Relaxed structures: PbGeP2

Hydrostatic pressure was applied to PbGeP2. The atoms and the lattice relaxed at each pressure.

PbGeP2 (R3m), at 1.5 GPa, relaxed in rev-vdW-DF2 (VASP):
{"group": "R3m", "cell": {"a": 3.793, "c": 25.278}, "sites": [["Ge", "3a", 0, 0, 0.6126], ["P", "3a", 0, 0, 0.5219], ["P", "3a", 0, 0, 0.986], ["Pb", "3a", 0, 0, 0.1295]]}

PbGeP2 (R3m), at 3 GPa, relaxed in rev-vdW-DF2 (VASP):
{"group": "R3m", "cell": {"a": 3.747, "c": 24.909}, "sites": [["Ge", "3a", 0, 0, 0.3866], ["P", "3a", 0, 0, 0.0124], ["P", "3a", 0, 0, 0.4784], ["Pb", "3a", 0, 0, 0.8726]]}

PbGeP2 (R3m), at 6 GPa, relaxed in rev-vdW-DF2 (VASP):
{"group": "R3m", "cell": {"a": 3.621, "c": 24.636}, "sites": [["Ge", "3a", 0, 0, 0.3851], ["P", "3a", 0, 0, 0.0088], ["P", "3a", 0, 0, 0.4779], ["Pb", "3a", 0, 0, 0.8782]]}
